Relaxed structures: ZrCo6Ge6

Shear strain was applied to ZrCo6Ge6 between [0001] and [1-100]. The strain is the decrease of the right angle between them, in hundredths of a radian. Only the atoms relaxed in the strained cells.

ZrCo6Ge6 (P6/mmm), relaxed in PBE (VASP):
{"group": "P6/mmm", "cell": {"a": 5.066, "c": 7.773}, "sites": [["Co", "6i", 0, 0.5, 0.2498], ["Ge", "2c", "1/3", "2/3", 0], ["Ge", "2d", "1/3", "2/3", 0.5], ["Ge", "2e", 0, 0, 0.34], ["Zr", "1a", 0, 0, 0]]}

ZrCo6Ge6 (P6/mmm), +2.25% shear strain between [0001] and [1-100], relaxed in PBE (VASP):
{"group": "C2/m", "cell": {"a": 8.775, "b": 5.066, "c": 7.774, "beta": 91.29}, "sites": [["Co", "4i", 0.0003, 0.5, 0.7502], ["Co", "8j", 0.2492, 0.2495, 0.2497], ["Ge", "4i", 0.0021, 0, 0.66], ["Ge", "4i", 0.1667, 0.5, 0], ["Ge", "4i", 0.1667, 0.5, 0.5], ["Zr", "2a", 0, 0, 0]]}

ZrCo6Ge6 (P6/mmm), +4.5% shear strain between [0001] and [1-100], relaxed in PBE (VASP):
{"group": "C2/m", "cell": {"a": 8.776, "b": 5.066, "c": 7.775, "beta": 92.58}, "sites": [["Co", "4i", 0.0006, 0.5, 0.75], ["Co", "8j", 0.2485, 0.2491, 0.2497], ["Ge", "4i", 0.0041, 0, 0.66], ["Ge", "4i", 0.1668, 0.5, 0], ["Ge", "4i", 0.1669, 0.5, 0.5], ["Zr", "2a", 0, 0, 0]]}

ZrCo6Ge6 (P6/mmm), +6.75% shear strain between [0001] and [1-100], relaxed in PBE (VASP):
{"group": "C2/m", "cell": {"a": 8.779, "b": 5.066, "c": 7.777, "beta": 93.87}, "sites": [["Co", "4i", 0.001, 0.5, 0.7497], ["Co", "8j", 0.2476, 0.2486, 0.2496], ["Ge", "4i", 0.0061, 0, 0.66], ["Ge", "4i", 0.1669, 0.5, 0], ["Ge", "4i", 0.1673, 0.5, 0.5001], ["Zr", "2a", 0, 0, 0]]}

ZrCo6Ge6 (P6/mmm), +6.75% shear strain between [0001] and [1-100], relaxed in r2SCAN (VASP):
{"group": "C2/m", "cell": {"a": 8.712, "b": 5.027, "c": 7.682, "beta": 93.87}, "sites": [["Co", "4i", 0.0012, 0.5, 0.749], ["Co", "8j", 0.2477, 0.2488, 0.2501], ["Ge", "4i", 0.0072, 0, 0.6599], ["Ge", "4i", 0.1668, 0.5, 0], ["Ge", "4i", 0.1674, 0.5, 0.5], ["Zr", "2a", 0, 0, 0]]}
